Relaxed structures: Ir3NiSi2

In Ir3NiSi2, one Si atom in 8 (next to 9 Ir and 1 Ni) was replaced by Al, Ga or Ge. All runs used one cell of 24 atoms, in which the atoms and the lattice relaxed.

Ir3NiSi2 (Pmc21), relaxed in r2SCAN (our DFT code):
{"group": "Pmc2_1", "cell": {"a": 3.917, "b": 7.47, "c": 5.305}, "sites": [["Ir", "2a", 0, 0.3128, 0.3695], ["Ir", "2b", 0.5, 0.1689, 0.6994], ["Ir", "2b", 0.5, 0.4468, 0.0544], ["Ni", "2a", 0, 0.0446, 0.9993], ["Si", "2a", 0, 0.348, 0.8212], ["Si", "2b", 0.5, 0.1435, 0.2459]]}

Ir3NiSi2 (Pmc21), relaxed in PBEsol (our DFT code):
{"group": "Pmc2_1", "cell": {"a": 3.922, "b": 7.469, "c": 5.247}, "sites": [["Ir", "2a", 0, 0.3131, 0.3685], ["Ir", "2b", 0.5, 0.1702, 0.6996], ["Ir", "2b", 0.5, 0.45, 0.0549], ["Ni", "2a", 0, 0.0427, 0.0011], ["Si", "2a", 0, 0.3462, 0.8268], ["Si", "2b", 0.5, 0.1439, 0.2389]]}

Ir3NiSi2 (Pmc21), relaxed in BEEF-vdW (VASP):
{"group": "Pmc2_1", "cell": {"a": 3.963, "b": 7.517, "c": 5.369}, "sites": [["Ir", "2a", 0, 0.3141, 0.3704], ["Ir", "2b", 0.5, 0.1686, 0.698], ["Ir", "2b", 0.5, 0.4463, 0.0543], ["Ni", "2a", 0, 0.0453, 0.9997], ["Si", "2a", 0, 0.3484, 0.8206], ["Si", "2b", 0.5, 0.1443, 0.2468]]}

Ir3NiSi2 (Pmc21), relaxed in HSE06 (our DFT code):
{"group": "Pmc2_1", "cell": {"a": 3.892, "b": 7.418, "c": 5.333}, "sites": [["Ir", "2a", 0, 0.314, 0.3723], ["Ir", "2b", 0.5, 0.1695, 0.6977], ["Ir", "2b", 0.5, 0.4452, 0.057], ["Ni", "2a", 0, 0.0437, 0.9925], ["Si", "2a", 0, 0.3493, 0.8199], ["Si", "2b", 0.5, 0.1426, 0.2503]]}

Al substituting for Si (next to 9 Ir and 1 Ni) in Ir3NiSi2 (Pmc21), 1 in 8, relaxed in r2SCAN (our DFT code):
24
Lattice="-3.9414 -0.0125 -5.2597 3.9414 -0.0125 -5.2597 0 -7.4923 -0.0178" pbc="T T T"
Ir 0 -2.315 -9.861
Al 0 -4.905 -9.627
Ni 0 -0.324 -7.921
Ir 0 -5.228 -7.157
Si 0 -2.648 -6.976
Si -1.992 -6.405 -6.486
Si 1.992 -6.405 -6.486
Ir -1.957 -1.284 -6.357
Ir 1.957 -1.284 -6.357
Ir -1.918 -4.1 -5.57
Ir 1.918 -4.1 -5.57
Ni 0 -7.217 -5.281
Ir 0 -2.325 -4.555
Si 0 -4.914 -4.346
Si -1.98 -1.088 -3.923
Si 1.98 -1.088 -3.923
Ir -1.929 -6.244 -3.671
Ir 1.929 -6.244 -3.671
Ir -1.994 -3.387 -2.942
Ir 1.994 -3.387 -2.942
Ni 0 -0.344 -2.624
Ir 0 -5.131 -1.915
Si 0 -2.62 -1.722
Ni 0 -7.205 -0.037

Al substituting for Si (next to 9 Ir and 1 Ni) in Ir3NiSi2 (Pmc21), 1 in 8, relaxed in PBEsol (our DFT code):
24
Lattice="-3.9426 -0.0158 -5.2204 3.9426 -0.0158 -5.2204 0 -7.4819 -0.0224" pbc="T T T"
Ir 0 -2.323 -9.788
Al 0 -4.914 -9.575
Ni 0 -0.319 -7.865
Ir 0 -5.22 -7.102
Si 0 -2.635 -6.951
Si -1.993 -6.397 -6.407
Si 1.993 -6.397 -6.407
Ir -1.959 -1.295 -6.313
Ir 1.959 -1.295 -6.313
Ir -1.923 -4.081 -5.533
Ir 1.923 -4.081 -5.533
Ni 0 -7.22 -5.249
Ir 0 -2.328 -4.522
Si 0 -4.922 -4.346
Si -1.98 -1.091 -3.869
Si 1.98 -1.091 -3.869
Ir -1.93 -6.231 -3.641
Ir 1.93 -6.231 -3.641
Ir -1.995 -3.402 -2.926
Ir 1.995 -3.402 -2.926
Ni 0 -0.332 -2.611
Ir 0 -5.121 -1.908
Si 0 -2.607 -1.738
Ni 0 -7.207 -0.045

Al substituting for Si (next to 9 Ir and 1 Ni) in Ir3NiSi2 (Pmc21), 1 in 8, relaxed in BEEF-vdW (VASP):
24
Lattice="-3.9877 -0.014 -5.3261 3.9877 -0.014 -5.3261 0 -7.5399 -0.0202" pbc="T T T"
Ir 0 -2.343 -9.996
Al 0 -4.938 -9.744
Ni 0 -0.337 -8.022
Ir 0 -5.252 -7.253
Si 0 -2.669 -7.058
Si -2.014 -6.44 -6.58
Si 2.014 -6.44 -6.58
Ir -1.98 -1.29 -6.43
Ir 1.98 -1.29 -6.43
Ir -1.94 -4.134 -5.637
Ir 1.94 -4.134 -5.637
Ni 0 -7.256 -5.351
Ir 0 -2.352 -4.618
Si 0 -4.941 -4.392
Si -2.003 -1.103 -3.982
Si 2.003 -1.103 -3.982
Ir -1.951 -6.289 -3.711
Ir 1.951 -6.289 -3.711
Ir -2.02 -3.403 -2.978
Ir 2.02 -3.403 -2.978
Ni 0 -0.353 -2.66
Ir 0 -5.154 -1.942
Si 0 -2.636 -1.744
Ni 0 -7.246 -0.04

Al substituting for Si (next to 9 Ir and 1 Ni) in Ir3NiSi2 (Pmc21), 1 in 8, relaxed in HSE06 (our DFT code):
24
Lattice="-3.9187 -0.0045 -5.274 3.9187 -0.0045 -5.274 0 -7.4509 -0.0066" pbc="T T T"
Ni 0 -7.172 -10.551
Ir 0 -2.292 -9.882
Al 0 -4.861 -9.641
Ni 0 -0.305 -7.909
Ir 0 -5.179 -7.177
Si 0 -2.627 -6.986
Si -1.982 -6.368 -6.533
Si 1.982 -6.368 -6.533
Ir -1.947 -1.274 -6.357
Ir 1.947 -1.274 -6.357
Ir -1.908 -4.073 -5.588
Ir 1.908 -4.073 -5.588
Ni 0 -7.174 -5.27
Ir 0 -2.311 -4.572
Si 0 -4.863 -4.338
Si -1.969 -1.074 -3.941
Si 1.969 -1.074 -3.941
Ir -1.912 -6.203 -3.679
Ir 1.912 -6.203 -3.679
Ir -1.98 -3.361 -2.954
Ir 1.98 -3.361 -2.954
Ni 0 -0.332 -2.603
Ir 0 -5.092 -1.917
Si 0 -2.607 -1.707

Ga substituting for Si (next to 9 Ir and 1 Ni) in Ir3NiSi2 (Pmc21), 1 in 8, relaxed in r2SCAN (our DFT code):
24
Lattice="-3.9441 -0.0106 -5.2811 3.9441 -0.0106 -5.2811 0 -7.4858 -0.0152" pbc="T T T"
Ir 0 -2.3 -9.891
Ga 0 -4.903 -9.652
Ni 0 -0.329 -7.941
Ir 0 -5.218 -7.169
Si 0 -2.645 -6.996
Si -1.991 -6.401 -6.537
Si 1.991 -6.401 -6.537
Ir -1.962 -1.278 -6.371
Ir 1.962 -1.278 -6.371
Ir -1.923 -4.104 -5.593
Ir 1.923 -4.104 -5.593
Ni 0 -7.205 -5.297
Ir 0 -2.325 -4.585
Si 0 -4.912 -4.37
Si -1.974 -1.089 -3.942
Si 1.974 -1.089 -3.942
Ir -1.929 -6.25 -3.682
Ir 1.929 -6.25 -3.682
Ir -1.984 -3.368 -2.947
Ir 1.984 -3.368 -2.947
Ni 0 -0.335 -2.629
Ir 0 -5.119 -1.949
Si 0 -2.61 -1.717
Ni 0 -7.192 -0.038

Ga substituting for Si (next to 9 Ir and 1 Ni) in Ir3NiSi2 (Pmc21), 1 in 8, relaxed in PBEsol (our DFT code):
24
Lattice="-3.9457 -0.0144 -5.2356 3.9457 -0.0144 -5.2356 0 -7.4776 -0.0205" pbc="T T T"
Ir 0 -2.312 -9.807
Ga 0 -4.917 -9.595
Ni 0 -0.325 -7.878
Ir 0 -5.209 -7.11
Si 0 -2.631 -6.967
Si -1.99 -6.396 -6.446
Si 1.99 -6.396 -6.446
Ir -1.964 -1.29 -6.321
Ir 1.964 -1.29 -6.321
Ir -1.927 -4.085 -5.549
Ir 1.927 -4.085 -5.549
Ni 0 -7.21 -5.261
Ir 0 -2.329 -4.546
Si 0 -4.922 -4.363
Si -1.976 -1.092 -3.881
Si 1.976 -1.092 -3.881
Ir -1.931 -6.237 -3.647
Ir 1.931 -6.237 -3.647
Ir -1.985 -3.387 -2.928
Ir 1.985 -3.387 -2.928
Ni 0 -0.324 -2.616
Ir 0 -5.113 -1.935
Si 0 -2.598 -1.734
Ni 0 -7.196 -0.046

Ga substituting for Si (next to 9 Ir and 1 Ni) in Ir3NiSi2 (Pmc21), 1 in 8, relaxed in BEEF-vdW (VASP):
24
Lattice="-3.9921 -0.0133 -5.3473 3.9921 -0.0133 -5.3473 0 -7.5354 -0.0191" pbc="T T T"
Ir 0 -2.328 -10.028
Ga 0 -4.942 -9.774
Ni 0 -0.344 -8.044
Ir 0 -5.247 -7.265
Si 0 -2.668 -7.08
Si -2.015 -6.438 -6.626
Si 2.015 -6.438 -6.626
Ir -1.985 -1.285 -6.446
Ir 1.985 -1.285 -6.446
Ir -1.943 -4.138 -5.662
Ir 1.943 -4.138 -5.662
Ni 0 -7.248 -5.368
Ir 0 -2.352 -4.647
Si 0 -4.939 -4.416
Si -1.999 -1.106 -4.002
Si 1.999 -1.106 -4.002
Ir -1.949 -6.298 -3.72
Ir 1.949 -6.298 -3.72
Ir -2.011 -3.386 -2.984
Ir 2.011 -3.386 -2.984
Ni 0 -0.348 -2.665
Ir 0 -5.144 -1.975
Si 0 -2.627 -1.741
Ni 0 -7.238 -0.044

Ga substituting for Si (next to 9 Ir and 1 Ni) in Ir3NiSi2 (Pmc21), 1 in 8, relaxed in HSE06 (our DFT code):
24
Lattice="-3.9217 -0.0046 -5.2971 3.9217 -0.0046 -5.2971 0 -7.4447 -0.0068" pbc="T T T"
Ni 0 -7.165 -10.597
Ir 0 -2.279 -9.919
Ga 0 -4.86 -9.671
Ni 0 -0.313 -7.932
Ir 0 -5.177 -7.19
Si 0 -2.629 -7.011
Si -1.982 -6.366 -6.582
Si 1.982 -6.366 -6.582
Ir -1.953 -1.269 -6.376
Ir 1.953 -1.269 -6.376
Ir -1.911 -4.077 -5.617
Ir 1.911 -4.077 -5.617
Ni 0 -7.169 -5.29
Ir 0 -2.312 -4.607
Si 0 -4.862 -4.366
Si -1.962 -1.077 -3.964
Si 1.962 -1.077 -3.964
Ir -1.911 -6.21 -3.69
Ir 1.911 -6.21 -3.69
Ir -1.971 -3.343 -2.962
Ir 1.971 -3.343 -2.962
Ni 0 -0.322 -2.605
Ir 0 -5.081 -1.952
Si 0 -2.599 -1.705

Ge substituting for Si (next to 9 Ir and 1 Ni) in Ir3NiSi2 (Pmc21), 1 in 8, relaxed in r2SCAN (our DFT code):
24
Lattice="-3.9344 -0.0003 -5.3254 3.9344 -0.0003 -5.3254 0 -7.4753 -0.0004" pbc="T T T"
Ir 0 -2.307 -9.96
Ge 0 -4.887 -9.709
Ni 0 -0.335 -7.981
Ir 0 -5.157 -7.259
Si 0 -2.608 -7.035
Si -1.974 -6.4 -6.639
Si 1.974 -6.4 -6.639
Ir -1.963 -1.26 -6.387
Ir 1.963 -1.26 -6.387
Ir -1.939 -4.127 -5.628
Ir 1.939 -4.127 -5.628
Ni 0 -7.153 -5.325
Ir 0 -2.329 -4.636
Si 0 -4.873 -4.376
Si -1.964 -1.079 -3.979
Si 1.964 -1.079 -3.979
Ir -1.935 -6.235 -3.711
Ir 1.935 -6.235 -3.711
Ir -1.963 -3.328 -2.952
Ir 1.963 -3.328 -2.952
Ni 0 -0.335 -2.642
Ir 0 -5.117 -1.979
Si 0 -2.594 -1.706
Ni 0 -7.161 -0.008

Ge substituting for Si (next to 9 Ir and 1 Ni) in Ir3NiSi2 (Pmc21), 1 in 8, relaxed in PBEsol (our DFT code):
24
Lattice="-3.9384 -0.0009 -5.2629 3.9384 -0.0009 -5.2629 0 -7.4752 -0.0013" pbc="T T T"
Ir 0 -2.311 -9.838
Ge 0 -4.901 -9.622
Ni 0 -0.321 -7.9
Ir 0 -5.153 -7.167
Si 0 -2.593 -6.985
Si -1.974 -6.397 -6.519
Si 1.974 -6.397 -6.519
Ir -1.966 -1.27 -6.317
Ir 1.966 -1.27 -6.317
Ir -1.943 -4.102 -5.563
Ir 1.943 -4.102 -5.563
Ni 0 -7.166 -5.273
Ir 0 -2.331 -4.576
Si 0 -4.888 -4.357
Si -1.967 -1.083 -3.895
Si 1.967 -1.083 -3.895
Ir -1.937 -6.225 -3.667
Ir 1.937 -6.225 -3.667
Ir -1.966 -3.355 -2.921
Ir 1.966 -3.355 -2.921
Ni 0 -0.323 -2.625
Ir 0 -5.117 -1.95
Si 0 -2.581 -1.719
Ni 0 -7.173 -0.018

Ge substituting for Si (next to 9 Ir and 1 Ni) in Ir3NiSi2 (Pmc21), 1 in 8, relaxed in BEEF-vdW (VASP):
24
Lattice="-3.9817 -0.0006 -5.3863 3.9817 -0.0006 -5.3863 0 -7.527 -0.0009" pbc="T T T"
Ir 0 -2.331 -10.084
Ge 0 -4.921 -9.821
Ni 0 -0.344 -8.079
Ir 0 -5.186 -7.345
Si 0 -2.63 -7.112
Si -1.998 -6.436 -6.714
Si 1.998 -6.436 -6.714
Ir -1.985 -1.266 -6.456
Ir 1.985 -1.266 -6.456
Ir -1.957 -4.156 -5.692
Ir 1.957 -4.156 -5.692
Ni 0 -7.195 -5.39
Ir 0 -2.352 -4.69
Si 0 -4.902 -4.42
Si -1.99 -1.094 -4.028
Si 1.99 -1.094 -4.028
Ir -1.954 -6.282 -3.745
Ir 1.954 -6.282 -3.745
Ir -1.989 -3.349 -2.986
Ir 1.989 -3.349 -2.986
Ni 0 -0.347 -2.677
Ir 0 -5.142 -2
Si 0 -2.613 -1.728
Ni 0 -7.207 -0.012

Ge substituting for Si (next to 9 Ir and 1 Ni) in Ir3NiSi2 (Pmc21), 1 in 8, relaxed in HSE06 (our DFT code):
24
Lattice="-3.9092 0 -5.3539 3.9092 0 -5.3539 0 -7.4224 0" pbc="T T T"
Ni 0 -7.114 -10.674
Ir 0 -2.299 -10.027
Ge 0 -4.839 -9.756
Ni 0 -0.328 -7.988
Ir 0 -5.119 -7.314
Si 0 -2.602 -7.066
Si -1.964 -6.36 -6.697
Si 1.964 -6.36 -6.697
Ir -1.951 -1.254 -6.412
Ir 1.951 -1.254 -6.412
Ir -1.924 -4.109 -5.673
Ir 1.924 -4.109 -5.673
Ni 0 -7.113 -5.317
Ir 0 -2.322 -4.68
Si 0 -4.827 -4.39
Si -1.951 -1.066 -4.023
Si 1.951 -1.066 -4.023
Ir -1.922 -6.186 -3.723
Ir 1.922 -6.186 -3.723
Ir -1.951 -3.293 -2.982
Ir 1.951 -3.293 -2.982
Ni 0 -0.321 -2.615
Ir 0 -5.067 -2.001
Si 0 -2.581 -1.708
